Relaxed structures from a DFT study of interstitial Ru in Te (P3121)

They can include metastable forms and reference structures, such as a clean host or a free molecule. Learned potentials proposed many of the starting structures, and made any amorphous part.

A periodic cell (RuTe54, charge +2), relaxed in r2SCAN+rVV10:
55
Lattice="-13.4167 0 0 -6.7084 -11.6192 0 -6.7084 3.8731 11.8911" pbc="T T T"
Te -18.377 -8.818 0.006
Te -9.566 -8.804 0.034
Te -16.226 -4.976 0.01
Te -7.291 -4.987 0.01
Te -11.828 -4.913 0.012
Te -0.677 -1.132 0.022
Te -9.638 -0.929 0
Te -5.104 -1.044 0.057
Ru -15.909 -9.874 0.371
Te -16.62 -7.778 1.959
Te -12.177 -7.653 2.04
Te -7.812 -7.736 2.033
Te -14.481 -3.88 2.014
Te -5.491 -3.908 1.986
Te -10.059 -3.835 1.975
Te -12.347 -0.05 2.047
Te -3.285 0.017 2.028
Te -7.861 0.132 2.05
Te -14.033 -6.706 3.931
Te -7.229 -2.885 3.928
Te -11.816 -2.815 3.931
Te -9.571 -6.705 3.982
Te -16.249 -2.842 3.959
Te -14.076 0.998 4.006
Te -5.008 1.093 3.986
Te -18.581 -6.712 4.134
Te -9.666 1.056 4.09
Te -14.069 -8.868 5.946
Te -20.653 -4.971 5.932
Te -11.844 -4.972 5.933
Te -22.92 -8.805 6.017
Te -18.551 -8.845 5.997
Te -16.272 -4.973 5.987
Te -14.067 -1.123 5.984
Te -9.609 -1.062 5.976
Te -18.478 -1.023 5.972
Te -20.979 -7.758 7.913
Te -16.621 -7.778 7.93
Te -12.327 -7.772 7.903
Te -10.03 -3.87 7.862
Te -18.859 -3.808 7.926
Te -12.229 -0.023 7.94
Te -14.495 -3.871 7.956
Te -16.717 0.041 7.975
Te -7.778 0.053 7.961
Te -22.978 -6.678 9.729
Te -20.699 -2.65 9.768
Te -18.387 -6.753 9.877
Te -14.042 -6.747 9.892
Te -16.26 -2.819 9.897
Te -11.697 -2.82 9.851
Te -13.973 0.993 9.922
Te -18.525 1.085 9.896
Te -9.554 1.051 9.917
Te -20.434 -4.852 11.711

A periodic cell (RuTe54), relaxed in r2SCAN+rVV10:
55
Lattice="-13.4167 0 0 -6.7084 -11.6192 0 -6.7084 3.8731 11.8911" pbc="T T T"
Te -9.549 -8.801 0.036
Te -16.257 -4.998 0.004
Te -11.805 -4.97 0.033
Te -7.325 -4.907 0.013
Te -0.691 -1.159 0.028
Te -9.666 -0.982 0.089
Te -5.095 -1.01 0.055
Ru -15.898 -9.946 0.371
Te -16.597 -7.77 1.876
Te -7.756 -7.746 2.023
Te -14.497 -3.899 2.004
Te -10.026 -3.904 2.015
Te -5.546 -3.849 1.991
Te -12.307 -0.103 2.019
Te -3.253 0.014 2.033
Te -12.111 -7.679 2.069
Te -7.828 0.144 2.092
Te -13.978 -6.715 3.931
Te -11.8 -2.849 3.946
Te -7.298 -2.824 3.923
Te -9.508 -6.691 3.992
Te -16.243 -2.857 3.959
Te -14.053 1.003 3.981
Te -9.673 1.104 4.029
Te -4.945 1.095 4.01
Te -18.466 -6.701 4.055
Te -14.089 -8.865 5.926
Te -22.905 -8.795 6.016
Te -18.58 -8.778 5.973
Te -20.742 -4.971 5.96
Te -16.263 -4.993 5.972
Te -11.793 -4.961 5.955
Te -18.485 -1.054 5.964
Te -14.058 -1.082 5.995
Te -9.625 -1.02 5.977
Te -12.351 -7.803 7.904
Te -21.041 -7.686 7.933
Te -16.672 -7.746 7.935
Te -14.486 -3.873 7.947
Te -18.91 -3.821 7.891
Te -9.96 -3.82 7.862
Te -7.811 0.063 7.947
Te -16.725 0.004 7.977
Te -12.25 0.034 7.963
Te -23.114 -6.764 9.776
Te -11.671 -2.836 9.836
Te -20.674 -2.678 9.777
Te -14.064 -6.778 9.892
Te -18.408 -6.683 9.892
Te -16.245 -2.827 9.886
Te -18.533 0.992 9.908
Te -14.011 1.089 9.924
Te -9.575 1.057 9.902
Te -25.039 -5.024 11.822
Te -20.486 -4.816 11.773

A periodic cell (RuTe54, atomic moments summing to 1.5 μB), relaxed in r2SCAN+rVV10:
55
Lattice="-13.4167 0 0 -6.7084 -11.6192 0 -6.7084 3.8731 11.8911" pbc="T T T"
Te -18.378 -8.875 0.003
Te -9.539 -8.802 0.034
Te -16.272 -5.036 0.048
Te -11.812 -4.953 0.02
Te -7.32 -4.923 0.018
Te -14.093 -1.15 0.03
Te -5.103 -1.015 0.057
Ru -15.88 -9.938 0.339
Te -16.545 -7.852 1.938
Te -12.144 -7.677 2.042
Te -7.744 -7.74 2.023
Te -14.509 -3.905 2.011
Te -10.032 -3.873 1.987
Te -5.545 -3.866 2.007
Te -12.304 -0.058 2.033
Te -3.272 0.019 2.03
Te -7.883 0.151 2.11
Te -13.987 -6.715 3.947
Te -11.796 -2.841 3.935
Te -7.297 -2.825 3.944
Te -18.52 -6.685 4.043
Te -9.517 -6.7 3.974
Te -16.261 -2.86 3.962
Te -14.048 1.003 3.988
Te -4.979 1.093 3.997
Te -9.684 1.118 4.091
Te -14.072 -8.866 5.943
Te -11.79 -4.957 5.949
Te -22.919 -8.805 5.99
Te -18.541 -8.773 5.964
Te -16.3 -5.006 5.962
Te -7.328 -4.917 5.966
Te -14.052 -1.088 5.998
Te -18.488 -1.041 5.966
Te -9.633 -1.033 5.994
Te -16.636 -7.762 7.92
Te -12.311 -7.79 7.92
Te -21.037 -7.734 7.907
Te -14.501 -3.887 7.94
Te -18.913 -3.81 7.896
Te -9.983 -3.805 7.88
Te -16.721 0.017 7.971
Te -12.239 0.019 7.962
Te -7.814 0.066 7.969
Te -23.059 -6.681 9.702
Te -20.681 -2.664 9.792
Te -14.054 -6.777 9.897
Te -18.395 -6.718 9.877
Te -11.71 -2.851 9.866
Te -16.241 -2.836 9.888
Te -18.528 1.023 9.897
Te -9.578 1.032 9.933
Te -14.001 1.063 9.914
Te -20.437 -4.864 11.723
Te -16.311 2.921 11.864

A periodic cell (RuTe54, charge -2), relaxed in r2SCAN+rVV10:
55
Lattice="-13.4167 0 0 -6.7084 -11.6192 0 -6.7084 3.8731 11.8911" pbc="T T T"
Te -9.493 -8.795 0.043
Te -11.794 -4.978 0.026
Te -7.334 -4.885 0.022
Te -0.723 -1.203 0.021
Te -16.325 -5.193 0.114
Te -5.117 -0.971 0.052
Ru -15.867 -9.927 0.288
Te -16.392 -7.925 1.95
Te -7.637 -7.725 2.049
Te -14.545 -3.952 2.009
Te -10.013 -3.886 1.995
Te -5.543 -3.849 2.005
Te -12.287 -0.113 2.009
Te -3.268 0.032 2.029
Te -12.057 -7.684 2.077
Te -7.939 0.207 2.093
Te -11.799 -2.87 3.941
Te -7.306 -2.784 3.934
Te -18.492 -6.687 3.963
Te -13.895 -6.707 3.992
Te -9.452 -6.669 3.995
Te -16.278 -2.905 3.967
Te -14.034 0.986 3.971
Te -4.984 1.103 3.992
Te -9.705 1.175 4.1
Te -16.348 -5.07 5.94
Te -11.788 -4.999 5.938
Te -14.083 -8.874 5.963
Te -22.918 -8.772 5.997
Te -18.554 -8.723 5.952
Te -7.349 -4.891 5.972
Te -14.04 -1.058 6.006
Te -18.488 -1.036 5.959
Te -9.657 -1.039 6.006
Te -21.037 -7.715 7.907
Te -16.661 -7.731 7.917
Te -14.5 -3.919 7.921
Te -18.909 -3.791 7.879
Te -9.943 -3.762 7.867
Te -12.304 -7.805 7.97
Te -16.713 0.028 7.964
Te -12.229 0.071 7.996
Te -7.856 0.073 7.973
Te -23.113 -6.62 9.676
Te -20.648 -2.639 9.792
Te -14.133 -6.816 9.897
Te -18.443 -6.65 9.896
Te -16.207 -2.863 9.885
Te -11.717 -2.901 9.866
Te -18.545 0.996 9.884
Te -9.632 1.001 9.937
Te -14.043 1.138 9.928
Te -20.446 -4.824 11.734
Te -25.055 -5.101 11.832
Te -16.389 2.941 11.864

A periodic cell (RuTe54, charge -1, atomic moments summing to 0.7 μB), relaxed in r2SCAN+rVV10:
55
Lattice="-13.4167 0 0 -6.7084 -11.6192 0 -6.7084 3.8731 11.8911" pbc="T T T"
Te -9.51 -8.794 0.044
Te -11.808 -4.963 0.025
Te -7.332 -4.895 0.022
Te -14.113 -1.188 0.028
Te -9.668 -0.951 0.021
Te -16.303 -5.101 0.065
Te -5.098 -0.997 0.063
Ru -15.842 -9.957 0.314
Te -16.519 -7.872 1.891
Te -7.695 -7.731 2.028
Te -14.532 -3.931 2.01
Te -10.025 -3.892 2.002
Te -5.551 -3.846 2.008
Te -12.281 -0.117 2.015
Te -3.245 0.021 2.034
Te -12.101 -7.682 2.058
Te -7.872 0.185 2.11
Te -13.964 -6.727 3.946
Te -11.804 -2.855 3.942
Te -7.314 -2.792 3.932
Te -18.473 -6.658 4.029
Te -9.485 -6.678 3.983
Te -16.268 -2.88 3.968
Te -14.035 0.992 3.971
Te -4.947 1.105 4.001
Te -9.704 1.131 4.063
Te -14.094 -8.878 5.937
Te -22.898 -8.786 5.989
Te -18.561 -8.736 5.951
Te -16.305 -5.029 5.963
Te -11.781 -4.963 5.957
Te -7.37 -4.9 5.975
Te -14.051 -1.073 6.004
Te -18.487 -1.037 5.962
Te -9.657 -1.03 5.993
Te -12.324 -7.816 7.924
Te -21.039 -7.697 7.907
Te -16.657 -7.744 7.924
Te -14.495 -3.889 7.938
Te -18.928 -3.799 7.88
Te -9.955 -3.788 7.873
Te -16.718 0.015 7.972
Te -12.25 0.046 7.986
Te -7.847 0.062 7.965
Te -23.096 -6.703 9.703
Te -20.674 -2.649 9.785
Te -14.062 -6.802 9.901
Te -18.395 -6.684 9.895
Te -11.703 -2.875 9.868
Te -16.232 -2.84 9.886
Te -18.547 0.996 9.89
Te -9.604 1.022 9.932
Te -14.028 1.11 9.932
Te -20.443 -4.825 11.735
Te -25.042 -5.064 11.866

A periodic cell (RuTe54, charge +1, atomic moments summing to 0.7 μB), relaxed in r2SCAN+rVV10:
55
Lattice="-13.4167 0 0 -6.7084 -11.6192 0 -6.7084 3.8731 11.8911" pbc="T T T"
Te -9.56 -8.807 0.034
Te -16.241 -4.984 0.004
Te -7.305 -4.955 0.014
Te -11.819 -4.936 0.015
Te -0.682 -1.146 0.024
Te -9.63 -0.958 0.041
Te -5.102 -1.032 0.057
Ru -15.917 -9.9 0.384
Te -16.618 -7.753 1.916
Te -12.149 -7.663 2.046
Te -7.792 -7.742 2.029
Te -14.488 -3.888 2.008
Te -10.051 -3.867 1.989
Te -5.511 -3.883 1.99
Te -12.328 -0.065 2.033
Te -3.27 0.015 2.029
Te -7.843 0.137 2.08
Te -14.01 -6.711 3.926
Te -7.263 -2.857 3.924
Te -11.809 -2.824 3.933
Te -9.539 -6.693 3.989
Te -16.246 -2.85 3.96
Te -14.063 1.001 3.992
Te -4.971 1.096 3.997
Te -18.531 -6.722 4.088
Te -9.666 1.068 4.063
Te -14.075 -8.868 5.931
Te -20.679 -4.964 5.941
Te -11.823 -4.958 5.941
Te -22.908 -8.791 6.022
Te -18.566 -8.822 5.988
Te -16.269 -4.986 5.977
Te -14.061 -1.102 5.989
Te -18.477 -1.036 5.965
Te -9.618 -1.049 5.98
Te -16.646 -7.768 7.929
Te -12.338 -7.789 7.897
Te -21.012 -7.72 7.941
Te -18.871 -3.811 7.908
Te -10.005 -3.838 7.862
Te -14.495 -3.874 7.952
Te -16.722 0.026 7.974
Te -12.237 0.005 7.952
Te -7.79 0.054 7.951
Te -23.052 -6.716 9.762
Te -11.694 -2.831 9.844
Te -20.674 -2.668 9.772
Te -14.051 -6.769 9.89
Te -18.391 -6.724 9.886
Te -16.251 -2.823 9.894
Te -18.53 1.042 9.899
Te -13.989 1.029 9.925
Te -9.561 1.051 9.905
Te -20.458 -4.834 11.743
Te -25.089 -4.975 11.879

A periodic cell (RuTe54, charge +2), relaxed in r2SCAN+rVV10:
55
Lattice="-13.4167 0 0 -6.7084 -11.6192 0 -6.7084 3.8731 11.8911" pbc="T T T"
Te -13.985 -8.846 0.013
Te -9.565 -8.77 0.047
Te -7.298 -4.954 0.02
Te -11.777 -4.897 0.017
Te -9.456 -1.145 0.019
Te -5.068 -1.11 0.04
Te -16.635 -7.772 1.79
Te -12.159 -7.806 1.921
Te -12.318 -0.061 1.944
Te -7.555 -0.091 1.898
Te -7.793 -7.725 2.023
Te -9.964 -3.87 2.011
Te -14.467 -3.819 2.011
Te -5.471 -3.847 1.993
Te -3.24 -0.021 1.975
Te -9.624 0.714 3.77
Te -13.976 -6.815 3.919
Te -18.281 -6.648 3.907
Te -7.26 -2.833 3.949
Te -5.047 0.99 3.93
Te -9.552 -6.703 3.969
Te -16.234 -2.764 3.962
Te -11.744 -2.845 3.969
Te -13.971 1.027 3.954
Ru -16.167 -8.432 4.332
Te -14.028 -8.941 5.819
Te -18.26 -8.756 5.897
Te -20.705 -4.919 5.949
Te -9.586 -8.835 5.964
Te -11.762 -4.894 6.028
Te -16.204 -4.809 6.036
Te -9.528 -1.2 6.013
Te -18.499 -1.094 5.981
Te -14.025 -1.089 5.967
Te -21.205 -7.784 7.907
Te -18.948 -3.837 7.948
Te -12.216 -0.061 7.933
Te -16.693 0.005 7.946
Te -7.746 -0.009 7.927
Te -12.316 -7.684 7.997
Te -16.724 -7.602 8.043
Te -9.926 -3.874 7.969
Te -14.439 -3.773 8.003
Te -22.915 -6.784 9.901
Te -14.016 -6.648 9.917
Te -11.734 -2.877 9.93
Te -20.716 -2.791 9.886
Te -16.25 -2.74 9.932
Te -13.978 0.991 9.888
Te -18.463 1.054 9.903
Te -9.56 1.072 9.855
Te -18.513 -6.661 9.979
Te -11.869 -5.088 11.853
Te -9.539 -0.945 11.877
Te -7.389 2.768 11.87

A periodic cell (RuTe54, charge +2), relaxed in r2SCAN+rVV10:
55
Lattice="-13.4167 0 0 -6.7084 -11.6192 0 -6.7084 3.8731 11.8911" pbc="T T T"
Te -14.058 -8.893 0.007
Te -18.379 -8.695 0.009
Te -7.221 -4.985 0.041
Te -9.823 -1.358 0.094
Te -0.648 -0.925 0.087
Ru -12.163 -2.361 1.395
Te -12.239 -7.815 1.932
Te -16.618 -7.698 2.022
Te -7.718 -7.747 1.998
Te -5.444 -3.867 2.004
Te -7.983 -0.122 1.985
Te -3.315 0.006 1.984
Te -9.91 -3.872 2.094
Te -14.334 -3.841 2.094
Te -12.331 0.242 2.065
Te -13.909 -6.771 3.949
Te -9.508 -6.724 3.927
Te -5.144 1.019 3.902
Te -18.405 -6.645 3.953
Te -7.213 -2.867 3.959
Te -16.182 -2.686 4.008
Te -11.646 -2.699 4.029
Te -9.574 0.989 3.986
Te -14.142 1.155 4.094
Te -18.436 -1.137 5.84
Te -14.006 -8.852 5.919
Te -16.186 -4.853 5.938
Te -22.972 -8.836 5.956
Te -18.458 -8.752 5.973
Te -20.696 -5.002 5.984
Te -9.526 -1.125 6.02
Te -13.977 -1.027 5.991
Te -11.761 -5.053 6.051
Te -16.564 -0.048 7.79
Te -16.661 -7.717 7.928
Te -12.149 -7.714 7.882
Te -18.928 -3.926 7.943
Te -14.402 -3.846 7.949
Te -7.652 -0.054 7.926
Te -21.225 -7.786 7.985
Te -9.915 -3.929 7.974
Te -12.147 0.06 7.966
Te -18.377 1.103 9.603
Te -23.032 -6.791 9.903
Te -18.429 -6.736 9.893
Te -13.881 -6.609 9.867
Te -20.687 -2.905 9.895
Te -16.147 -2.82 9.914
Te -11.632 -2.726 9.918
Te -13.94 0.986 9.925
Te -9.394 1.059 9.882
Te -22.844 -1.002 11.85
Te -18.489 -0.752 11.841
Te -16.18 -4.955 11.879
Te -11.757 2.762 11.887

A periodic cell (RuTe54, charge +1, atomic moments summing to 0.7 μB), relaxed in r2SCAN+rVV10:
55
Lattice="-13.4167 0 0 -6.7084 -11.6192 0 -6.7084 3.8731 11.8911" pbc="T T T"
Te -14.016 -8.753 0.026
Te -9.521 -8.799 0.032
Te -5.077 -8.705 0.007
Te -11.684 -4.976 0.032
Te -7.281 -4.927 0.046
Te -5.071 -1.013 0.048
Te -12.156 -0.009 1.783
Te -9.795 -3.931 1.927
Te -7.695 -0.063 1.927
Te -16.72 -7.669 2.012
Te -12.207 -7.729 2.015
Te -7.713 -7.678 1.999
Te -14.55 -3.909 1.951
Te -5.469 -3.854 2.009
Te -3.295 0.033 2.03
Te -11.856 -3.118 3.793
Te -9.55 0.911 3.905
Te -13.828 1.096 3.902
Te -13.978 -6.719 3.98
Te -9.495 -6.677 3.957
Te -18.479 -6.624 3.967
Te -16.206 -2.831 3.965
Te -7.291 -2.829 3.952
Te -5.056 1.055 3.978
Ru -11.763 -0.648 4.342
Te -9.603 -1.177 5.841
Te -13.84 -0.976 5.943
Te -22.94 -8.773 5.962
Te -14 -8.796 6.033
Te -18.462 -8.703 6.022
Te -11.774 -5.056 6.022
Te -16.264 -4.957 5.978
Te -20.739 -4.922 5.987
Te -18.505 -1.054 5.989
Te -21.173 -7.7 7.944
Te -14.457 -3.92 7.942
Te -10 -3.862 7.947
Te -16.695 0.003 7.938
Te -12.173 -7.744 7.967
Te -16.692 -7.643 7.994
Te -18.938 -3.838 7.96
Te -12.198 0.135 8.05
Te -7.77 0.071 8.013
Te -22.945 -6.675 9.893
Te -13.983 -6.739 9.918
Te -18.478 -6.61 9.935
Te -16.204 -2.852 9.898
Te -20.702 -2.778 9.912
Te -11.794 -2.792 9.873
Te -18.412 1.013 9.931
Te -9.524 1.093 9.897
Te -13.998 1.114 9.973
Te -7.398 2.671 11.833
Te -9.627 -1.083 11.876
Te -16.205 2.745 11.877

A periodic cell (RuTe54, charge +1, atomic moments summing to 0.8 μB), relaxed in r2SCAN+rVV10:
55
Lattice="-13.4167 0 0 -6.7084 -11.6192 0 -6.7084 3.8731 11.8911" pbc="T T T"
Te -14.002 -8.863 0.009
Te -7.321 -4.915 0.031
Te -5.04 -1.02 0.004
Te -18.491 -8.881 0.073
Te -16.224 -4.98 0.065
Te -9.904 -3.893 1.854
Te -12.204 0.06 1.933
Te -16.63 -7.761 2.005
Te -12.236 -7.79 1.974
Te -7.712 -7.668 1.973
Te -14.376 -3.88 1.981
Te -5.458 -3.825 1.994
Te -7.833 -0.034 2.008
Te -3.228 0.033 1.963
Te -11.706 -2.737 3.691
Te -13.994 -6.769 3.93
Te -9.469 -6.664 3.936
Te -18.376 -6.618 3.943
Te -16.169 -2.824 3.909
Te -5.01 1.015 3.917
Te -13.942 1.15 3.878
Te -7.241 -2.878 3.958
Te -9.601 0.951 3.951
Te -14.085 -8.895 5.918
Te -22.918 -8.81 5.915
Te -18.418 -8.72 5.923
Te -16.191 -4.909 5.878
Te -11.762 -4.639 5.888
Te -18.468 -1.092 5.922
Te -14.041 -1.02 5.943
Te -20.644 -4.971 5.965
Te -9.794 -1.355 6.032
Ru -12.114 -2.43 7.405
Te -12.27 -7.791 7.853
Te -21.177 -7.74 7.925
Te -16.639 -7.708 7.934
Te -18.846 -3.867 7.92
Te -7.953 -0.095 7.91
Te -16.711 0.009 7.9
Te -14.349 -3.839 7.996
Te -12.352 0.182 7.957
Te -9.884 -3.86 8.082
Te -18.535 1.034 9.808
Te -22.96 -6.703 9.855
Te -18.405 -6.663 9.88
Te -13.946 -6.734 9.86
Te -20.606 -2.849 9.883
Te -16.178 -2.71 9.912
Te -9.568 1.004 9.906
Te -11.633 -2.684 10.02
Te -14.135 1.129 9.992
Te -18.454 -1.107 11.778
Te -7.325 2.794 11.845
Te -16.188 -4.856 11.868
Te -16.283 2.787 11.88

A periodic cell (RuTe54), relaxed in r2SCAN+rVV10:
55
Lattice="-13.4167 0 0 -6.7084 -11.6192 0 -6.7084 3.8731 11.8911" pbc="T T T"
Te -7.225 -4.954 0.023
Te -11.748 -4.558 0.023
Te -9.769 -1.322 0.096
Ru -11.913 -2.318 1.569
Te -12.284 -7.746 1.922
Te -16.708 -7.694 1.95
Te -7.777 -7.737 1.991
Te -5.383 -3.864 1.954
Te -14.266 -3.738 2.017
Te -7.91 -0.058 1.969
Te -3.282 0.024 1.954
Te -12.305 0.213 2.026
Te -9.811 -3.841 2.23
Te -18.443 -6.653 3.921
Te -13.991 -6.68 3.897
Te -9.549 -6.722 3.939
Te -7.146 -2.813 3.945
Te -9.576 1.002 3.941
Te -5.091 1.046 3.872
Te -16.125 -2.731 3.95
Te -11.619 -2.688 4.134
Te -14.111 1.101 4.062
Te -14.094 -8.809 5.882
Te -18.479 -8.746 5.943
Te -16.2 -4.84 5.929
Te -5.077 -1.08 5.864
Te -9.592 -8.859 5.953
Te -11.85 -5.057 6.039
Te -20.708 -4.942 5.971
Te -14.056 -1.056 6.008
Te -9.535 -1.112 6.028
Te -16.666 0.014 7.846
Te -21.248 -7.763 7.948
Te -16.667 -7.686 7.92
Te -12.277 -7.719 7.891
Te -18.959 -3.857 7.944
Te -9.996 -3.895 7.947
Te -14.432 -3.776 7.951
Te -7.702 0.018 7.962
Te -12.174 0.055 7.951
Te -18.461 1.202 9.678
Te -14.016 -6.663 9.847
Te -23.012 -6.776 9.895
Te -18.453 -6.694 9.861
Te -20.744 -2.827 9.902
Te -16.209 -2.756 9.899
Te -11.79 -2.799 9.859
Te -13.957 1.018 9.911
Te -9.517 1.005 9.906
Te -11.813 -4.889 11.82
Te -9.568 -1.111 11.835
Te -20.8 -4.964 11.87
Te -16.238 -4.925 11.875
Te -20.719 2.733 11.886
Te -11.776 2.812 11.877

A periodic cell (RuTe54), relaxed in r2SCAN+rVV10:
55
Lattice="-13.4167 0 0 -6.7084 -11.6192 0 -6.7084 3.8731 11.8911" pbc="T T T"
Te -5.173 -1.085 0.005
Te -16.298 -5.138 0.051
Te -7.692 -7.754 1.942
Te -12.17 -7.748 1.909
Te -14.485 -3.895 1.938
Te -5.551 -3.823 1.913
Te -7.694 0.019 1.871
Te -3.239 -0.019 1.937
Te -16.704 -7.773 1.96
Te -10.002 -3.859 1.964
Te -12.207 -0.052 1.977
Te -9.46 1.098 3.783
Te -18.463 -6.706 3.853
Te -13.916 -6.702 3.865
Te -9.481 -6.735 3.88
Te -16.253 -2.832 3.87
Te -11.805 -2.849 3.901
Te -7.28 -2.796 3.888
Te -14.008 0.966 3.907
Te -4.996 1.033 3.9
Te -22.924 -8.841 5.895
Te -13.958 -8.791 5.871
Te -20.694 -4.951 5.879
Te -16.259 -4.978 5.851
Te -11.791 -4.971 5.9
Te -14.131 -1.18 5.874
Te -18.447 -1.036 5.915
Te -9.557 -0.894 5.912
Te -18.543 -9.017 6.013
Ru -10.263 1.024 7.538
Te -16.751 -7.879 7.915
Te -21.123 -7.785 7.879
Te -12.159 -7.742 7.884
Te -18.918 -3.897 7.86
Te -14.481 -3.925 7.866
Te -10.01 -3.866 7.875
Te -16.654 0.015 7.903
Te -12.402 -0.224 8.043
Te -7.733 0.167 7.951
Te -22.924 -6.689 9.822
Te -13.931 -6.722 9.833
Te -16.207 -2.871 9.842
Te -20.664 -2.829 9.8
Te -18.521 -6.74 9.889
Te -11.776 -2.945 9.871
Te -18.401 1.076 9.859
Te -14.123 1.114 9.917
Te -9.571 1.036 10.068
Te -20.699 -4.936 11.823
Te -16.254 2.816 11.819
Te -25.212 -5.063 11.87
Te -16.21 -4.978 11.852
Te -18.466 -1.056 11.856
Te -14.066 -1.049 11.874
Te -20.698 2.772 11.857

A periodic cell (RuTe54, atomic moments summing to 1.5 μB), relaxed in r2SCAN+rVV10:
55
Lattice="-13.4167 0 0 -6.7084 -11.6192 0 -6.7084 3.8731 11.8911" pbc="T T T"
Te -16.299 -5.106 0.036
Te -12.173 -7.753 1.912
Te -7.712 -7.77 1.941
Te -16.695 -7.746 1.943
Te -14.486 -3.903 1.93
Te -5.559 -3.838 1.919
Te -7.692 0.018 1.888
Te -3.262 -0.032 1.941
Te -9.993 -3.877 1.958
Te -12.201 -0.046 1.984
Te -9.462 1.153 3.781
Te -18.439 -6.703 3.854
Te -13.915 -6.712 3.868
Te -9.483 -6.738 3.884
Te -11.793 -2.871 3.891
Te -16.248 -2.842 3.872
Te -7.282 -2.818 3.899
Te -14.009 0.95 3.917
Te -5.008 1.026 3.902
Te -22.932 -8.843 5.901
Te -13.948 -8.798 5.879
Te -20.705 -4.95 5.893
Te -16.262 -4.978 5.865
Te -11.774 -4.973 5.903
Te -14.115 -1.194 5.889
Te -18.458 -1.055 5.918
Te -9.553 -0.886 5.87
Te -18.549 -8.987 5.988
Ru -10.288 1.054 7.508
Te -16.742 -7.857 7.915
Te -21.141 -7.78 7.889
Te -12.157 -7.742 7.878
Te -18.923 -3.886 7.871
Te -14.485 -3.931 7.874
Te -10.001 -3.862 7.87
Te -16.66 -0.005 7.899
Te -7.757 0.117 7.945
Te -12.414 -0.225 8.062
Te -22.931 -6.687 9.832
Te -13.921 -6.715 9.829
Te -16.222 -2.873 9.845
Te -20.676 -2.834 9.812
Te -18.508 -6.731 9.869
Te -11.765 -2.926 9.867
Te -18.407 1.046 9.855
Te -14.154 1.102 9.928
Te -9.519 1.077 10.045
Te -20.696 -4.938 11.819
Te -16.244 2.83 11.833
Te -25.194 -5.041 11.865
Te -16.219 -4.981 11.855
Te -18.465 -1.076 11.853
Te -14.079 -1.063 11.88
Te -20.663 2.801 11.886
Te -11.865 2.785 11.868

A periodic cell (RuTe54, charge -1, atomic moments summing to 0.8 μB), relaxed in r2SCAN+rVV10:
55
Lattice="-13.4167 0 0 -6.7084 -11.6192 0 -6.7084 3.8731 11.8911" pbc="T T T"
Te -14.077 -8.942 0.047
Te -18.525 -8.845 0.029
Te -9.594 -8.726 0.008
Te -7.3 -4.891 0.026
Te -0.662 -1.023 0.012
Te -16.078 -4.889 0.062
Te -9.576 -1.141 0.069
Te -16.722 -7.834 2.003
Te -12.304 -7.715 1.975
Te -7.803 -7.675 1.99
Te -9.929 -3.805 2.045
Te -5.439 -3.827 1.993
Te -7.747 -0.017 2.008
Te -12.268 0.073 1.986
Te -3.292 0.061 1.956
Te -14.352 -3.765 2.089
Te -18.457 -6.711 3.933
Te -14.059 -6.651 3.911
Te -9.555 -6.6 3.934
Te -11.725 -2.776 3.908
Te -9.547 1.003 3.934
Te -5.059 1.058 3.928
Te -7.168 -2.809 3.971
Te -16.181 -2.73 3.98
Te -13.991 1.096 3.959
Te -14.05 -8.722 5.95
Te -9.571 -8.748 5.943
Te -20.659 -4.953 5.926
Te -11.868 -4.931 5.901
Te -9.648 -1.193 5.872
Te -18.424 -1.147 5.873
Te -18.478 -8.778 5.965
Te -16.218 -4.865 5.972
Te -13.998 -1.025 5.984
Te -7.687 0.047 7.685
Te -21.198 -7.723 7.931
Te -16.69 -7.613 7.91
Te -12.28 -7.63 7.931
Te -18.792 -3.922 7.853
Te -10.08 -3.896 7.891
Te -16.701 -0.019 7.882
Te -14.438 -3.791 7.96
Te -12.169 0.042 7.969
Te -20.848 -3.125 9.699
Te -18.611 0.951 9.817
Te -9.371 1.096 9.819
Te -22.955 -6.749 9.917
Te -18.475 -6.642 9.871
Te -14.035 -6.614 9.89
Te -11.741 -2.822 9.91
Te -16.313 -2.725 9.901
Te -13.966 1.06 9.896
Ru -20.825 -0.677 10.219
Te -18.701 -1.168 11.742
Te -11.78 2.861 11.89

A periodic cell (RuTe54, charge -2), relaxed in r2SCAN+rVV10:
55
Lattice="-13.4167 0 0 -6.7084 -11.6192 0 -6.7084 3.8731 11.8911" pbc="T T T"
Te -11.806 -4.866 0.028
Te -9.466 -1.095 0.012
Te -9.509 -8.801 0.096
Te -16.285 -4.887 0.074
Te -7.299 -4.923 0.067
Te -5.035 -0.988 0.075
Te -16.609 -7.677 1.786
Te -7.597 -0.04 1.941
Te -12.266 -7.738 2.001
Te -10.022 -3.846 2.026
Te -14.503 -3.73 2.023
Te -5.508 -3.731 2.005
Te -12.297 -0.005 1.983
Te -7.648 -7.714 2.075
Te -3.265 0.116 2.063
Te -9.662 0.748 3.785
Te -14.207 -6.78 3.909
Te -18.308 -6.657 3.904
Te -9.463 -6.696 3.997
Te -11.781 -2.885 4.011
Te -7.297 -2.758 3.968
Te -16.268 -2.722 3.972
Te -13.968 1.055 4.004
Te -5.173 1.2 4.025
Ru -16.348 -8.43 4.303
Te -14.287 -8.961 5.888
Te -22.928 -8.768 6.018
Te -20.712 -4.885 5.989
Te -16.328 -4.9 5.989
Te -9.653 -1.238 6.031
Te -14.054 -1.108 6.021
Te -5.122 -0.951 5.996
Te -18.258 -8.808 6.065
Te -11.828 -5.054 6.055
Te -18.931 -3.801 7.944
Te -21.04 -7.705 7.989
Te -12.166 -7.66 8.015
Te -9.974 -3.909 8.018
Te -14.5 -3.814 7.968
Te -12.248 -0.109 7.995
Te -7.869 0.018 7.965
Te -16.743 0.086 7.988
Te -16.547 -7.646 8.086
Te -13.966 -6.65 9.894
Te -11.76 -2.885 9.938
Te -20.705 -2.778 9.898
Te -13.984 1.025 9.917
Te -9.597 1.08 9.912
Te -18.501 1.175 9.917
Te -22.797 -6.687 9.952
Te -18.411 -6.605 9.96
Te -16.206 -2.799 9.95
Te -11.887 -5.09 11.856
Te -20.665 -5.003 11.862
Te -7.399 2.8 11.883
